Mn2Fe3Ge3 (R-3m)

This crystal was modelled from Mn5Si3 (Im-3m) by replacing Si by Ge, then replacing 60% of the Mn by Fe in an ordered pattern.

We optimised the atoms and lattice with plane-wave PBEsol in VASP, keeping the symmetry. We then ran all-electron LDA (VWN) (FLEUR) on the result. For comparison we relaxed it with the machine-learned potential PET-OMat-S and r2SCAN (our DFT code).

Computing times, on virtual CPUs of a shared AMD EPYC server
Method | k-points | One run
PBEsol (VASP) | 9×9×9 | not given
LDA (VWN) (FLEUR) | 9×9×9 | 18 min on 4 CPUs
TM (VASP) | 9×9×9 | not given
r2SCAN (our DFT code) | 9×9×9 | not given
PET-OMat-S | n/a | under 1 s on 1 CPU
PBEsol+DMFT (w2dynamics) | 10×10×10 | not given
One run is the wall time to compute the 8-atom cell from scratch, at fixed geometry with those k-points, plus any analysis of its bands, orbitals and charges, which differs between methods. DMFT's k-points and times are for primitive cells, which can have fewer atoms, and one run covers its bands and all the iterations of its loop.

The formation energy's elemental references include antiferromagnetic fcc Mn. The density of states is a broadened average over interpolated bands, and can be 20% or more from the value at the Fermi level itself. The spins were started parallel, and another order may lie lower.

data_Mn2Fe3Ge3
_symmetry_space_group_name_H-M 'R-3m'
_symmetry_Int_Tables_number 166
_cell_length_a 8.002
_cell_length_b 8.002
_cell_length_c 4.904
_cell_angle_alpha 90
_cell_angle_beta 90
_cell_angle_gamma 120
loop_
_atom_site_label
_atom_site_fract_x
_atom_site_fract_y
_atom_site_fract_z
Ge1 0 0.5 0
Mn1 0 0 0
Fe1 0 0.5 0.5
Mn2 0 0 0.5

At 0 K, PBEsol in our DFT code finds no imaginary vibration at the zone centre, though r2SCAN finds it unstable, with imaginary vibration at the zone centre (down to 80i cm⁻¹). Its PBEsol energy of mixing from Mn5Ge3 and Fe5Ge3 in the Im-3m structure is −47 meV/atom.

Formation energy (eV/atom): PET-OMat-S gives −0.052
Spin moment per atom (μB): r2SCAN gives 1.51, LDA (VWN) gives 0.26
Volume per atom (Å³): PET-OMat-S gives 11.67
Bulk modulus (GPa): PET-OMat-S gives 207
Density of states within 0.4 eV of E_F (states/eV per atom): r2SCAN gives 0.75, LDA (VWN) gives 0.81

The hybrid HSE06 in our DFT code has no result, as its electronic state failed the program's own checks. Dynamical mean-field theory (PBEsol+DMFT in w2dynamics; U = 6.6 eV and J = 0.82 eV on Fe d; U = 6 eV and J = 0.76 eV on Mn d) describes the paramagnet at 600 K. Such results depend on U and J. The paramagnet is a metal whose carriers scatter off the localised d electrons of Mn, so no mass enhancement is given. It has unscreened d moments of up to 2.7 μB.